Eu10Ru6Ga3Al (R3)

The starting structure is that of Ce5Ru3Al2 (R3), with Ce replaced by Eu, and the Al on one of its sites replaced by Ga.

VASP relaxed the atoms and the lattice in PBE+U, with PBE PAW potentials (Al, Ga_d, Ru_pv, Eu), a 520 eV cutoff, Gaussian smearing of 0.1 eV, U = 6 eV on Eu f and 4×4×4 k-points along the computed cell's own vectors. The spins are collinear and spin–orbit coupling is left out, so no moment has an orbital part. An atom's moment is the part within a sphere round it, so the atoms' moments needn't add up to the cell's.

Computing times, on virtual CPUs of a shared server
Method | k-points | Work | Runs | Total CPU time
PBE+U (VASP) | 4×4×4 | 1 cell of 20 atoms, relaxed | 5 | 160 h
A total includes any relaxation, mostly from another method's geometry, and further runs for band edges, spin states, other properties or references, whose cells and meshes can differ.

The PBE+U formation energy is against the pure elements, each relaxed by the same method, and has no fitted corrections. In a test on known compounds, such values lay typically 0.05 eV per atom from measured enthalpies, and over 0.18 in one case of ten. It doesn't show whether the crystal is stable against other compounds.

The crystal is trigonal, R3 (No. 146, hexagonal axes), with a = 14.202 Å, c = 8.723 Å. These and the sites are of the conventional cell, and the computed one has 20 atoms.

Element | Site | Position | Spin moment in PBE+U (μB)
Al | 3a | 0, 0, 0.9946 | 0.00
Ga | 9b | 0.1948, 0.3038, 0.2124 | 0.01
Ru | 9b | 0.0485, 0.1990, 0.0062 | −0.37
Ru | 9b | 0.1825, 0.2159, 0.4751 | −0.38
Eu | 9b | 0.1876, 0.0635, 0.2812 | 6.71
Eu | 9b | 0.4034, 0.0986, 0.0057 | 6.78
Eu | 9b | 0.6465, 0.1030, 0.2007 | 6.71
Eu | 3a | 0, 0, 0.6119 | 6.78

Net spin moment of the 20-atom cell: PBE+U gives 69.83 μB
Formation energy: PBE+U gives −0.027 eV/atom
Volume: PBE+U gives 25.40 Å³ per atom

In PBE+U the state given has antiparallel spins that don't cancel, and no gap or one of under 0.1 eV. Its spins started with sizes of 7 μB on Eu. The crystal was relaxed from a start with parallel spins. No other order was tried, so the true one is left open. The relaxation kept the symmetry of the atoms and their starting spins. Any distortions of under 0.02 Å were then averaged out.